Mg2WAu3 (P4/mmm)

This crystal was built from Mg2WRh3 (P4/mmm) by replacing Rh by Au.

Structure relaxed by r2SCAN in our DFT code. Relaxed separately: PBEsol (our DFT code).

Computing times, on virtual CPUs of a shared AMD EPYC server
Method | k-points | One run
r2SCAN (our DFT code) | 14×14×4 | 85 s on 1 CPU
r2SCAN (VASP) | 14×14×4 | not given
PBEsol (our DFT code) | 14×14×4 | 52 s on 1 CPU
r2SCAN+D3(BJ) (our DFT code) | 14×14×4 | 47 s on 1 CPU
HSE06 (our DFT code) | 11×11×3 | 41 s on 6 CPUs
One run is the wall time to compute the 6-atom cell from scratch, at fixed geometry with those k-points, plus any analysis of its bands, orbitals and charges, which differs between methods.

A machine-learned potential finds that this structure, once disturbed, distorts and gains at least 23 meV per atom. The plasma energy is the unscreened one, from the bands' slopes on the Fermi surface, which was sampled on a fine grid of its own, and not on the k-mesh. It is not the plasmon's energy, which is shifted by transitions between bands. Among metals that have been measured, Drude fits to optical data mostly come within 10% of such values for simple and noble metals. They are up to about 40% lower for transition metals and their compounds, and lower still for strongly correlated ones. The mean over directions is a root mean square, and can be far from the value in any one direction: here the values in the basal plane and along c differ by a factor of up to 1.6. Spin-orbit coupling can matter with Au and W: in tests on metals with 5d elements, it lowered the plasma energy by 5% typically and 17% at most. The product ρλ of resistivity and mean free path follows from the Fermi surface alone, which was sampled on a fine grid of its own, and not on the k-mesh. It assumes one mean free path λ for all electrons, and gives neither ρ nor λ by itself. The smaller it is, the less resistivity a thin film's or wire's surfaces add. As a guide to real films it is rough: among metals that have been measured, fits to resistivity against thickness match it for some, and are larger for most, at times tenfold. The mean over directions is a harmonic one, and can be far from the value in any one direction: here the values in the basal plane and along c differ by a factor of up to 1.7. Spin-orbit coupling can matter with Au and W: in tests on W and Pt, it raised ρλ by 10 to 25%.

The crystal is tetragonal, P4/mmm (No. 123), with a = 2.947 Å, c = 11.651 Å. Its sites are Mg 2g (0, 0, 0.3335); Au 1d (1/2, 1/2, 1/2), 2h (1/2, 1/2, 0.1675); W 1a (0, 0, 0).

Property | Method and value
Formation energy (eV/atom) | r2SCAN gives −0.142, PBEsol gives −0.175
Volume per atom (Å³) | r2SCAN gives 16.86, PBEsol gives 16.64
Drude plasma energy (mean over directions), in eV | r2SCAN gives 6.00, PBEsol gives 5.91
Resistivity times mean free path, ρλ (mean over directions), in 10⁻¹⁶ Ω m² | r2SCAN gives 11.1, PBEsol gives 10.9

It has no band gap in r2SCAN. It has none in HSE06 either.

At 0 K, PBEsol finds no imaginary vibration at the zone centre, though the machine-learned potential MACE-MPA-0 finds it unstable, with imaginary vibration in a supercell of 24 atoms (down to 68i cm⁻¹).